BiSb5SeTe8 (Cm)

The starting structure is that of Sb2Te3 (R-3m), with 1/9 of the Te replaced by Se and 1/6 of the Sb replaced by Bi in one ordered arrangement.

We optimised the atoms and lattice with plane-wave HSE06+D3 in VASP, keeping the symmetry. For comparison we relaxed it with r2SCAN+D3(BJ) (our DFT code) and the machine-learned potential PET-MAD-S 1.6+D3(BJ).

Computing times, on virtual CPUs of a shared AMD EPYC server
Method | k-points | One run
HSE06+D3 (VASP) | 3×1×3 | not given
r2SCAN+D3(BJ) (our DFT code) | 5×2×5 | 3.1 min on 2 CPUs
r2SCAN+rVV10 (VASP) | 5×2×5 | not given
mBEEF (VASP) | 5×2×5 | not given
HSEsol (VASP) | 3×1×3 | not given
PET-MAD-S 1.6+D3(BJ) | n/a | under 1 s on 1 CPU
One run is the wall time to compute the 15-atom cell from scratch, at fixed geometry with those k-points, plus any analysis of its bands, orbitals and charges, which differs between methods. Semilocal runs correct the energies, forces and stresses of HSE06+D3 (VASP) for a coarse k-mesh, and a single run's time leaves them out.

Spin-orbit coupling is left out of the properties listed below, though the crystal holds Bi, Sb and Te. HSE06+D3 (VASP): In tests on layered crystals, this functional mostly had a layer's own lattice within 1%, but put the layers 2 to 3% too far apart. The HSE06+D3 k-mesh is coarse, which can put its gap about 0.1 eV off.

The crystal is monoclinic, Cm (No. 8), with a = 22.104 Å, b = 4.250 Å, c = 11.423 Å, β = 115.7°. Its sites are Se 2a (0.8134, 0, 0.6681); Sb 2a (0.5981, 0, 0.1923), 2a (0.7373, 0, 0.8052), 2a (0.9324, 0, 0.1923), 2a (0.0663, 0, 0.8015), 2a (0.3996, 0, 0.8081); Te 2a (0.4742, 0, 0.6409), 2a (0.8613, 0, 0.3597), 2a (0.9980, 0, 0.9932), 2a (0.1876, 0, 0.3578), 2a (0.3345, 0, 0.9992), 2a (0.1441, 0, 0.6427), 2a (0.5245, 0, 0.3555), 2a (0.6642, 0, 0.9934); Bi 2a (0.2644, 0, 0.1901).

Method | Band gap (eV) | Formation energy (eV/atom) | Volume per atom (Å³) | Bulk modulus (GPa)
HSE06+D3 | 0.57 | n/a | 32.25 | n/a
r2SCAN+D3(BJ) | 0.44 | −0.160 | 32.77 | n/a
PET-MAD-S 1.6+D3(BJ) | n/a | −0.184 | 32.67 | 27

In HSE06+D3 the gap is direct. rVV10 in our DFT code disagrees on the band gap, giving 0.09 eV.

At 0 K, PET-MAD-S 1.6+D3(BJ) finds no imaginary vibration in a supercell of 60 atoms.